Relaxed structures: Co2PtNiGe8

Biaxial strain was applied to Co2PtNiGe8 in the (001) plane. Positive strain is tensile. Indices refer to the conventional cell of the ordered crystal (C2/m). The atoms and the rest of the lattice relaxed, so that the only stress is the imposed one.

Co2PtNiGe8 (C2/m), relaxed in PBEsol (VASP):
{"group": "C2/m", "cell": {"a": 13.402, "b": 4.032, "c": 6.984, "beta": 99.7}, "sites": [["Co", "4i", 0.2478, 0.5, 0.746], ["Ge", "4i", 0.0667, 0.5, 0.6756], ["Ge", "4i", 0.0706, 0, 0.2031], ["Ge", "4i", 0.1907, 0, 0.5646], ["Ge", "4i", 0.1968, 0.5, 0.0667], ["Ni", "2c", 0, 0, 0.5], ["Pt", "2b", 0, 0.5, 0]]}

Co2PtNiGe8 (C2/m), -0.8% biaxial strain in the (001) plane, relaxed in r2SCAN (VASP):
{"group": "C2/m", "cell": {"a": 13.318, "b": 4.004, "c": 7.053, "beta": 99.25}, "sites": [["Co", "4i", 0.2474, 0.5, 0.7454], ["Ge", "4i", 0.066, 0.5, 0.6761], ["Ge", "4i", 0.0707, 0, 0.2046], ["Ge", "4i", 0.1905, 0, 0.5639], ["Ge", "4i", 0.1972, 0.5, 0.067], ["Ni", "2c", 0, 0, 0.5], ["Pt", "2b", 0, 0.5, 0]]}

Co2PtNiGe8 (C2/m), -0.8% biaxial strain in the (001) plane, relaxed in PBEsol (VASP):
{"group": "C2/m", "cell": {"a": 13.294, "b": 4.0, "c": 7.041, "beta": 99.36}, "sites": [["Co", "4i", 0.2477, 0.5, 0.7457], ["Ge", "4i", 0.0662, 0.5, 0.6763], ["Ge", "4i", 0.0704, 0, 0.2044], ["Ge", "4i", 0.1908, 0, 0.5641], ["Ge", "4i", 0.1972, 0.5, 0.0668], ["Ni", "2c", 0, 0, 0.5], ["Pt", "2b", 0, 0.5, 0]]}

Co2PtNiGe8 (C2/m), +0.8% biaxial strain in the (001) plane, relaxed in r2SCAN (VASP):
{"group": "C2/m", "cell": {"a": 13.533, "b": 4.068, "c": 6.944, "beta": 99.97}, "sites": [["Co", "4i", 0.2477, 0.5, 0.746], ["Ge", "4i", 0.0671, 0.5, 0.675], ["Ge", "4i", 0.071, 0, 0.2021], ["Ge", "4i", 0.1903, 0, 0.5648], ["Ge", "4i", 0.1966, 0.5, 0.0668], ["Ni", "2c", 0, 0, 0.5], ["Pt", "2b", 0, 0.5, 0]]}

Co2PtNiGe8 (C2/m), +0.8% biaxial strain in the (001) plane, relaxed in PBEsol (VASP):
{"group": "C2/m", "cell": {"a": 13.509, "b": 4.064, "c": 6.932, "beta": 100.08}, "sites": [["Co", "4i", 0.2479, 0.5, 0.7462], ["Ge", "4i", 0.0672, 0.5, 0.6751], ["Ge", "4i", 0.0707, 0, 0.202], ["Ge", "4i", 0.1906, 0, 0.5649], ["Ge", "4i", 0.1965, 0.5, 0.0666], ["Ni", "2c", 0, 0, 0.5], ["Pt", "2b", 0, 0.5, 0]]}

Co2PtNiGe8 (C2/m), +1.6% biaxial strain in the (001) plane, relaxed in r2SCAN (VASP):
{"group": "C2/m", "cell": {"a": 13.64, "b": 4.101, "c": 6.894, "beta": 100.38}, "sites": [["Co", "4i", 0.2478, 0.5, 0.7462], ["Ge", "4i", 0.0677, 0.5, 0.6747], ["Ge", "4i", 0.0712, 0, 0.2009], ["Ge", "4i", 0.19, 0, 0.5649], ["Ge", "4i", 0.1964, 0.5, 0.0667], ["Ni", "2c", 0, 0, 0.5], ["Pt", "2b", 0, 0.5, 0]]}

Co2PtNiGe8 (C2/m), +1.6% biaxial strain in the (001) plane, relaxed in PBEsol (VASP):
{"group": "C2/m", "cell": {"a": 13.616, "b": 4.097, "c": 6.882, "beta": 100.5}, "sites": [["Co", "4i", 0.248, 0.5, 0.7464], ["Ge", "4i", 0.0678, 0.5, 0.6747], ["Ge", "4i", 0.0709, 0, 0.2009], ["Ge", "4i", 0.1904, 0, 0.5651], ["Ge", "4i", 0.1962, 0.5, 0.0663], ["Ni", "2c", 0, 0, 0.5], ["Pt", "2b", 0, 0.5, 0]]}

Co2PtNiGe8 (C2/m), +1.6% biaxial strain in the (001) plane, other dimensions held, relaxed in r2SCAN (VASP):
{"group": "C2/m", "cell": {"a": 13.64, "b": 4.101, "c": 7.001, "beta": 99.75}, "sites": [["Co", "4i", 0.2478, 0.5, 0.7461], ["Ge", "4i", 0.0671, 0.5, 0.675], ["Ge", "4i", 0.071, 0, 0.2016], ["Ge", "4i", 0.1904, 0, 0.565], ["Ge", "4i", 0.1966, 0.5, 0.0671], ["Ni", "2c", 0, 0, 0.5], ["Pt", "2b", 0, 0.5, 0]]}

Co2PtNiGe8 (C2/m), +1.6% biaxial strain in the (001) plane, other dimensions held, relaxed in PBEsol (VASP):
{"group": "C2/m", "cell": {"a": 13.616, "b": 4.097, "c": 6.988, "beta": 99.85}, "sites": [["Co", "4i", 0.248, 0.5, 0.7463], ["Ge", "4i", 0.0672, 0.5, 0.6752], ["Ge", "4i", 0.0707, 0, 0.2016], ["Ge", "4i", 0.1908, 0, 0.565], ["Ge", "4i", 0.1965, 0.5, 0.0667], ["Ni", "2c", 0, 0, 0.5], ["Pt", "2b", 0, 0.5, 0]]}
